Relaxed structures: ScNbP2

In ScNbP2, every Sc atom was replaced by Ti, Zr or Hf. Each began in the structure of ScNbP2, and the atoms and the lattice relaxed within its symmetry.

ScNbP2 (R3m), relaxed in PBEsol (our DFT code):
{"group": "R3m", "cell": {"a": 3.529, "c": 18.645}, "sites": [["Nb", "3a", 0, 0, 0.8252], ["P", "3a", 0, 0, 0.415], ["P", "3a", 0, 0, 0.5748], ["Sc", "3a", 0, 0, 0.0001]]}

ScNbP2 (R3m), relaxed in optB88-vdW (VASP):
{"group": "R3m", "cell": {"a": 3.579, "c": 18.858}, "sites": [["Nb", "3a", 0, 0, 0.8255], ["P", "3a", 0, 0, 0.4143], ["P", "3a", 0, 0, 0.5754], ["Sc", "3a", 0, 0, 0.9998]]}

ScNbP2 (R3m), relaxed in optPBE-vdW (VASP):
{"group": "R3m", "cell": {"a": 3.581, "c": 18.907}, "sites": [["Nb", "3a", 0, 0, 0.1745], ["P", "3a", 0, 0, 0.425], ["P", "3a", 0, 0, 0.5852], ["Sc", "3a", 0, 0, 0.0002]]}

ScNbP2 (R3m), relaxed in SCAN (GPAW):
{"group": "R3m", "cell": {"a": 3.561, "c": 18.755}, "sites": [["Nb", "3a", 0, 0, 0.8255], ["P", "3a", 0, 0, 0.4153], ["P", "3a", 0, 0, 0.5745], ["Sc", "3a", 0, 0, 0.9998]]}

ScNbP2 (R3m), relaxed in HSE06 (our DFT code):
{"group": "R3m", "cell": {"a": 3.544, "c": 18.751}, "sites": [["Nb", "3a", 0, 0, 0.8256], ["P", "3a", 0, 0, 0.4153], ["P", "3a", 0, 0, 0.5743], ["Sc", "3a", 0, 0, 0.9998]]}

TiNbP2 (R3m), relaxed in PBEsol (our DFT code):
{"group": "R3m", "cell": {"a": 3.446, "c": 17.954}, "sites": [["Nb", "3a", 0, 0, 0.1758], ["P", "3a", 0, 0, 0.4193], ["P", "3a", 0, 0, 0.59], ["Ti", "3a", 0, 0, 0.9998]]}

TiNbP2 (R3m), relaxed in optPBE-vdW (VASP):
{"group": "R3m", "cell": {"a": 3.498, "c": 18.232}, "sites": [["Nb", "3a", 0, 0, 0.8245], ["P", "3a", 0, 0, 0.41], ["P", "3a", 0, 0, 0.5806], ["Ti", "3a", 0, 0, 0]]}

TiNbP2 (R3m), relaxed in SCAN (GPAW):
{"group": "R3m", "cell": {"a": 3.475, "c": 18.048}, "sites": [["Nb", "3a", 0, 0, 0.8242], ["P", "3a", 0, 0, 0.4103], ["P", "3a", 0, 0, 0.5803], ["Ti", "3a", 0, 0, 0.0002]]}

TiNbP2 (R3m), relaxed in HSE06 (our DFT code):
{"group": "R3m", "cell": {"a": 3.453, "c": 17.997}, "sites": [["Nb", "3a", 0, 0, 0.8239], ["P", "3a", 0, 0, 0.41], ["P", "3a", 0, 0, 0.5807], ["Ti", "3a", 0, 0, 0.0004]]}

ZrNbP2 (R3m), relaxed in PBEsol (our DFT code):
{"group": "R3m", "cell": {"a": 3.538, "c": 18.676}, "sites": [["Nb", "3a", 0, 0, 0.8236], ["P", "3a", 0, 0, 0.416], ["P", "3a", 0, 0, 0.5756], ["Zr", "3a", 0, 0, 0.9999]]}

ZrNbP2 (R3m), relaxed in optPBE-vdW (VASP):
{"group": "R3m", "cell": {"a": 3.59, "c": 18.95}, "sites": [["Nb", "3a", 0, 0, 0.8238], ["P", "3a", 0, 0, 0.4158], ["P", "3a", 0, 0, 0.5759], ["Zr", "3a", 0, 0, 0.9996]]}

ZrNbP2 (R3m), relaxed in SCAN (GPAW):
{"group": "R3m", "cell": {"a": 3.573, "c": 18.689}, "sites": [["Nb", "3a", 0, 0, 0.8233], ["P", "3a", 0, 0, 0.4161], ["P", "3a", 0, 0, 0.5756], ["Zr", "3a", 0, 0, 0.0001]]}

ZrNbP2 (R3m), relaxed in HSE06 (our DFT code):
{"group": "R3m", "cell": {"a": 3.553, "c": 18.694}, "sites": [["Nb", "3a", 0, 0, 0.1767], ["P", "3a", 0, 0, 0.4243], ["P", "3a", 0, 0, 0.5839], ["Zr", "3a", 0, 0, 0]]}

HfNbP2 (R3m), relaxed in PBEsol (our DFT code) (doubtful: two programs disagree under PBEsol):
{"group": "R3m", "cell": {"a": 3.517, "c": 18.595}, "sites": [["Hf", "3a", 0, 0, 0.9994], ["Nb", "3a", 0, 0, 0.8239], ["P", "3a", 0, 0, 0.4149], ["P", "3a", 0, 0, 0.5769]]}

HfNbP2 (R3m), relaxed in optB88-vdW (VASP):
{"group": "R3m", "cell": {"a": 3.57, "c": 18.814}, "sites": [["Hf", "3a", 0, 0, 0.9991], ["Nb", "3a", 0, 0, 0.8241], ["P", "3a", 0, 0, 0.4142], ["P", "3a", 0, 0, 0.5777]]}

HfNbP2 (R3m), relaxed in optPBE-vdW (VASP):
{"group": "R3m", "cell": {"a": 3.569, "c": 18.857}, "sites": [["Hf", "3a", 0, 0, 0.0009], ["Nb", "3a", 0, 0, 0.1759], ["P", "3a", 0, 0, 0.4228], ["P", "3a", 0, 0, 0.5853]]}

HfNbP2 (R3m), relaxed in SCAN (GPAW):
{"group": "R3m", "cell": {"a": 3.545, "c": 18.585}, "sites": [["Hf", "3a", 0, 0, 0.0006], ["Nb", "3a", 0, 0, 0.1763], ["P", "3a", 0, 0, 0.4226], ["P", "3a", 0, 0, 0.5854]]}

HfNbP2 (R3m), relaxed in HSE06 (our DFT code):
{"group": "R3m", "cell": {"a": 3.535, "c": 18.653}, "sites": [["Hf", "3a", 0, 0, 0.9994], ["Nb", "3a", 0, 0, 0.8237], ["P", "3a", 0, 0, 0.4152], ["P", "3a", 0, 0, 0.5767]]}

TiNbP2 (R3m), held on the lattice of ScNbP2, relaxed in r2SCAN (our DFT code):
{"group": "R3m", "cell": {"a": 3.569, "c": 18.784}, "sites": [["Nb", "3a", 0, 0, 0.1752], ["P", "3a", 0, 0, 0.4205], ["P", "3a", 0, 0, 0.5891], ["Ti", "3a", 0, 0, 0.0002]]}

TiNbP2 (R3m), held on the lattice of ScNbP2, relaxed in PBEsol (our DFT code):
{"group": "R3m", "cell": {"a": 3.529, "c": 18.645}, "sites": [["Nb", "3a", 0, 0, 0.1753], ["P", "3a", 0, 0, 0.4203], ["P", "3a", 0, 0, 0.5891], ["Ti", "3a", 0, 0, 0.0002]]}

TiNbP2 (R3m), held on the lattice of ScNbP2, relaxed in optPBE-vdW (VASP):
{"group": "R3m", "cell": {"a": 3.581, "c": 18.906}, "sites": [["Nb", "3a", 0, 0, 0.175], ["P", "3a", 0, 0, 0.4203], ["P", "3a", 0, 0, 0.5892], ["Ti", "3a", 0, 0, 0.0005]]}

TiNbP2 (R3m), held on the lattice of ScNbP2, relaxed in SCAN (GPAW):
{"group": "R3m", "cell": {"a": 3.561, "c": 18.755}, "sites": [["Nb", "3a", 0, 0, 0.1752], ["P", "3a", 0, 0, 0.4206], ["P", "3a", 0, 0, 0.5888], ["Ti", "3a", 0, 0, 0.0003]]}

TiNbP2 (R3m), held on the lattice of ScNbP2, relaxed in HSE06 (our DFT code):
{"group": "R3m", "cell": {"a": 3.545, "c": 18.747}, "sites": [["Nb", "3a", 0, 0, 0.8244], ["P", "3a", 0, 0, 0.4109], ["P", "3a", 0, 0, 0.5797], ["Ti", "3a", 0, 0, 0.0001]]}
